Relaxed structures: WMo2Al8

Films of WMo2Al8 with (100) faces were cut to different thicknesses. Each has the bulk's composition, and bare surfaces. Indices refer to the conventional cell of the ordered crystal (C2/m). The in-plane lattice was held at the bulk's, and all atoms relaxed.

The (100) surface of WMo2Al8 (C2/m), 4.5 Å film, relaxed in r2SCAN:
11
Lattice="3.6372 0 0 0 10.0273 0 0 0 17.0834" pbc="T T F"
Al 0 8.74 6.674
Al 0 4.902 7.003
Al 1.819 6.839 7.072
Mo 1.819 3.156 7.913
Al 0 1.091 7.975
W 1.819 9.158 8.542
Al 0 7.198 9.108
Mo 1.819 5.133 9.171
Al 1.819 1.451 10.011
Al 0 3.387 10.08
Al 0 9.577 10.409

The (100) surface of WMo2Al8 (C2/m), 4.5 Å film, relaxed in PBEsol:
11
Lattice="3.6317 0 0 0 10.0115 0 0 0 17.0834" pbc="T T F"
Al 0 8.73 6.672
Al 0 4.864 6.991
Al 1.816 6.821 7.064
Mo 1.816 3.142 7.929
Al 0 1.089 7.958
W 1.816 9.144 8.542
Al 0 7.187 9.126
Mo 1.816 5.134 9.154
Al 1.816 1.455 10.019
Al 0 3.413 10.092
Al 0 9.558 10.412

The (100) surface of WMo2Al8 (C2/m), 9.0 Å film, relaxed in r2SCAN:
22
Lattice="3.6372 0 0 0 10.0273 0 0 0 21.5729" pbc="T T F"
Al 0 8.769 6.564
Al 1.819 6.864 6.943
Al 0 4.778 7.457
Mo 1.819 2.839 7.835
Al 0 1.034 7.946
W 1.819 9.169 8.561
Al 0 7.304 8.957
Mo 1.819 5.552 9.376
Al 0 3.45 9.74
Al 1.819 1.564 10.155
Al 0 9.674 10.555
Al 1.819 7.774 11.018
Al 0 5.856 11.418
Al 1.819 3.97 11.833
Mo 0 1.868 12.197
Al 1.819 0.116 12.616
W 0 8.279 13.012
Al 1.819 6.387 13.626
Mo 0 4.581 13.738
Al 1.819 2.642 14.116
Al 0 0.556 14.63
Al 1.819 8.678 15.009

The (100) surface of WMo2Al8 (C2/m), 9.0 Å film, relaxed in PBEsol:
22
Lattice="3.6317 0 0 0 10.0115 0 0 0 21.5729" pbc="T T F"
Al 0 8.748 6.566
Al 1.816 6.838 6.931
Al 0 4.758 7.45
Al 0 1.038 7.911
Mo 1.816 2.847 7.869
W 1.816 9.159 8.558
Al 0 7.295 8.955
Mo 1.816 5.538 9.367
Al 0 3.451 9.754
Al 1.816 1.557 10.162
Al 0 9.66 10.552
Al 1.816 7.76 11.021
Al 0 5.852 11.411
Al 1.816 3.958 11.819
Mo 0 1.87 12.206
Al 1.816 0.114 12.618
W 0 8.261 13.015
Mo 0 4.562 13.704
Al 1.816 6.371 13.662
Al 1.816 2.65 14.123
Al 0 0.571 14.642
Al 1.816 8.672 15.007

The (100) surface of WMo2Al8 (C2/m), 13.5 Å film, relaxed in r2SCAN:
33
Lattice="3.6372 0 0 0 10.0273 0 0 0 26.0624" pbc="T T F"
Al 0 8.756 6.557
Al 1.819 6.854 6.943
Al 0 4.754 7.471
Mo 1.819 2.829 7.827
Al 0 1.03 7.947
W 1.819 9.159 8.548
Al 0 7.306 8.953
Mo 1.819 5.561 9.385
Al 0 3.441 9.764
Al 1.819 1.568 10.152
Al 0 9.686 10.553
Al 1.819 7.797 10.999
Al 0 5.843 11.373
Al 1.819 3.926 11.864
Mo 0 1.846 12.174
Al 1.819 0.145 12.662
W 0 8.289 13.031
Al 1.819 6.407 13.4
Mo 0 4.705 13.889
Al 1.819 2.625 14.199
Al 0 0.708 14.689
Al 1.819 8.782 15.064
Al 0 6.893 15.509
Al 1.819 4.984 15.91
Al 0 3.111 16.298
Mo 1.819 0.991 16.677
Al 0 9.273 17.11
W 1.819 7.42 17.515
Al 0 5.521 18.115
Mo 1.819 3.722 18.235
Al 0 1.797 18.591
Al 1.819 9.724 19.119
Al 0 7.823 19.505

The (100) surface of WMo2Al8 (C2/m), 13.5 Å film, relaxed in PBEsol:
33
Lattice="3.6317 0 0 0 10.0115 0 0 0 26.0624" pbc="T T F"
Al 0 8.726 6.56
Al 1.816 6.822 6.933
Al 0 4.731 7.473
Al 0 1.032 7.9
Mo 1.816 2.835 7.863
W 1.816 9.148 8.543
Al 0 7.293 8.952
Mo 1.816 5.544 9.383
Al 0 3.437 9.787
Al 1.816 1.556 10.154
Al 0 9.67 10.548
Al 1.816 7.783 10.998
Al 0 5.834 11.372
Al 1.816 3.919 11.871
Mo 0 1.847 12.176
Al 1.816 0.141 12.657
W 0 8.276 13.031
Al 1.816 6.4 13.406
Mo 0 4.694 13.886
Al 1.816 2.622 14.192
Al 0 0.707 14.69
Al 1.816 8.77 15.065
Al 0 6.882 15.515
Al 1.816 4.985 15.908
Al 0 3.104 16.276
Mo 1.816 0.997 16.68
Al 0 9.259 17.11
W 1.816 7.405 17.519
Mo 1.816 3.706 18.2
Al 0 5.509 18.162
Al 0 1.81 18.589
Al 1.816 9.73 19.129
Al 0 7.827 19.502
